Computed properties of NiTi2S2Se2 (C2/m)

NiTi2S2Se2 was built from FeTi2S2Se2 (C2/m; itself made from FeTi2S4 by substitution) by replacing Fe by Ni.

How was it computed?
Structure relaxed by PBEsol in a DFT program. Relaxed separately: the machine-learned potential SevenNet-0.

Computing times, on virtual CPUs of a shared Intel Xeon (Granite Rapids) server
Method | k-points | One run
PBEsol | 11×11×7 | 2.5 min on 2 CPUs
r2SCAN+rVV10 | 11×11×7 | 4.5 min on 1 CPU
HSE06 | 6×6×4 | 4.5 min on 2 CPUs
SevenNet-0 | n/a | under 1 s on 1 CPU
One run is the wall time to compute the 7-atom cell from scratch, at fixed geometry with those k-points, plus any analysis of its bands, orbitals and charges, which differs between methods.

The density of states is a broadened average over interpolated bands, and can be 20% or more from the value at the Fermi level itself. The properties listed below are for a state with no moment on Ni. The formation energy's elemental references include the S8 molecule.

Where are the atoms?
data_NiTi2S2Se2
_symmetry_space_group_name_H-M 'C2/m'
_symmetry_Int_Tables_number 12
_cell_length_a 12.6
_cell_length_b 3.392
_cell_length_c 5.903
_cell_angle_alpha 90
_cell_angle_beta 115.7
_cell_angle_gamma 90
loop_
_atom_site_label
_atom_site_fract_x
_atom_site_fract_y
_atom_site_fract_z
S1 0.3775 0 0.0345
Ti1 0.2526 0 0.2475
Ni1 0 0 0
Se1 0.1111 0 0.4545

What is known of its stability?
At 0 K, SevenNet-0 finds no imaginary vibration in a supercell of 56 atoms.

What does the calculation predict?
Property | PBEsol | SevenNet-0
Formation energy (eV/atom) | −1.138 | −1.066
Volume per atom (Å³) | 16.24 | 17.16
Bulk modulus (GPa) | n/a | 88
Density of states at E_F (states/eV per atom) | 0.33 | n/a

It has no band gap in PBEsol, and the states at the Fermi level are mainly Ti d and Ni d. The tight-binding model GFN1-xTB has no result, as it relaxes the crystal to another structure.